EuFe12Co (Fm-3c)

The starting structure is that of LaCo13 (Fm-3c), with La replaced by Eu, and the Co on one of its sites replaced by Fe.

Method
VASP relaxed the atoms and the lattice in PBE+U, with PBE PAW potentials (Fe_pv, Co, Eu), a 520 eV cutoff, Gaussian smearing of 0.1 eV, U = 6 eV on Eu f and 4×4×4 k-points along the computed cell's own vectors. The spins are collinear and spin–orbit coupling is left out, so no moment has an orbital part. An atom's moment is the part within a sphere round it, so the atoms' moments needn't add up to the cell's. In a test, such moments on V to Ni lay typically 0.2 to 0.4 μB from measured ordered moments.

Computing times, on virtual CPUs of a shared server
Method | k-points | Work | Runs | Total CPU time
PBE+U (VASP) | 4×4×4 | 1 cell of 28 atoms, relaxed | 2 | 14 h
A total includes any relaxation, mostly from another method's geometry, and further runs for band edges, spin states, other properties or references, whose cells and meshes can differ.

The PBE+U formation energy is against the pure elements, each relaxed by the same method, and has no fitted corrections. In a test on known compounds, such values lay typically 0.05 eV per atom from measured enthalpies, and over 0.18 in one case of ten.

Structure
The crystal is cubic (Fm-3c). Its 28-atom cell in POSCAR format:
EuFe12Co
1.0
0 5.7677 5.7677
5.7677 0 5.7677
5.7677 5.7677 0
Fe Co Eu
24 2 2
Direct
0.704 0.296 0.9356
0.4356 0.796 0.204
0.204 0.5644 0.4356
0.4356 0.5644 0.796
0.5644 0.4356 0.204
0.5644 0.796 0.4356
0.204 0.4356 0.796
0.9356 0.296 0.0644
0.0644 0.296 0.704
0.296 0.0644 0.9356
0.0644 0.704 0.9356
0.296 0.9356 0.704
0.9356 0.704 0.296
0.704 0.0644 0.296
0.704 0.9356 0.0644
0.204 0.796 0.5644
0.796 0.4356 0.5644
0.796 0.5644 0.204
0.4356 0.204 0.5644
0.5644 0.204 0.796
0.796 0.204 0.4356
0.9356 0.0644 0.704
0.296 0.704 0.0644
0.0644 0.9356 0.296
0 0 0
0.5 0.5 0.5
0.75 0.75 0.75
0.25 0.25 0.25

Spin moments in μB, in the same order of atoms:
PBE+U: 2.55 2.55 2.55 2.55 2.55 2.55 2.55 2.55 2.55 2.55 2.55 2.55 2.55 2.55 2.55 2.55 2.55 2.55 2.55 2.55 2.55 2.55 2.55 2.55 1.56 1.56 −6.74 −6.74

Results
Property | Method and value
Net spin moment of the 28-atom cell | PBE+U gives 48.67 μB
Formation energy | PBE+U gives 0.104 eV/atom
Volume | PBE+U gives 13.70 Å³ per atom

In PBE+U the state given has antiparallel spins that don't cancel, and no gap or one of under 0.1 eV. Its spins started with sizes of 3 μB on Fe, 2.5 μB on Co and 7 μB on Eu. The crystal was relaxed from a start with the spin of Eu opposed to those of the 3d metals. No other order was tried, so the true one is left open. The relaxation kept the symmetry of the atoms and their starting spins. Any distortions of under 0.02 Å were then averaged out.

As the formation energy is positive, the crystal is unstable against its elements in this method.